Relaxed structures: NiVO4

In NiVO4, every Ni atom was replaced by Cr or Fe. Each began in the structure of NiVO4, and the atoms and the lattice relaxed within its symmetry.

CrVO4 (C2/m), spin-polarized, relaxed in r2SCAN:
{"group": "C2/m", "cell": {"a": 11.844, "b": 3.728, "c": 6.409, "beta": 107.59}, "sites": [["Cr", "4i", 0.2053, 0, 0.3121], ["O", "4i", 0.0494, 0, 0.3473], ["O", "4i", 0.1299, 0.5, 0.6922], ["O", "4i", 0.144, 0, 0], ["O", "4i", 0.2426, 0.5, 0.3571], ["V", "4i", 0.1013, 0, 0.7302]]}

CrVO4 (C2/m), spin-polarized, relaxed in PBEsol:
{"group": "C2/m", "cell": {"a": 11.812, "b": 3.709, "c": 6.325, "beta": 107.6}, "sites": [["Cr", "4i", 0.2039, 0, 0.3079], ["O", "4i", 0.0525, 0, 0.352], ["O", "4i", 0.1313, 0.5, 0.6927], ["O", "4i", 0.1434, 0, 0.0027], ["O", "4i", 0.241, 0.5, 0.3569], ["V", "4i", 0.1007, 0, 0.7256]]}

FeVO4 (C2/m), spin-polarized, not the ground state, relaxed in PBEsol (doubtful):
{"group": "C2/m", "cell": {"a": 11.561, "b": 3.678, "c": 6.581, "beta": 107.44}, "sites": [["Fe", "4i", 0.2062, 0, 0.3032], ["O", "4i", 0.0558, 0, 0.3583], ["O", "4i", 0.1295, 0.5, 0.6922], ["O", "4i", 0.1327, 0, 0.9919], ["O", "4i", 0.2341, 0.5, 0.3276], ["V", "4i", 0.1, 0, 0.7316]]}

CrVO4 (C2/m), held on the lattice of NiVO4, spin-polarized, relaxed in r2SCAN:
{"group": "C2/m", "cell": {"a": 11.503, "b": 3.674, "c": 6.491, "beta": 107.11}, "sites": [["Cr", "4i", 0.2044, 0, 0.312], ["O", "4i", 0.0494, 0, 0.3473], ["O", "4i", 0.1285, 0.5, 0.6968], ["O", "4i", 0.1429, 0, 0.0053], ["O", "4i", 0.242, 0.5, 0.3584], ["V", "4i", 0.1035, 0, 0.7396]]}

CrVO4 (C2/m), held on the lattice of NiVO4, spin-polarized, relaxed in PBEsol:
{"group": "C2/m", "cell": {"a": 11.556, "b": 3.703, "c": 6.298, "beta": 107.66}, "sites": [["Cr", "4i", 0.2042, 0, 0.3072], ["O", "4i", 0.054, 0, 0.356], ["O", "4i", 0.129, 0.5, 0.6932], ["O", "4i", 0.1428, 0, 0.0038], ["O", "4i", 0.239, 0.5, 0.3553], ["V", "4i", 0.1019, 0, 0.7258]]}
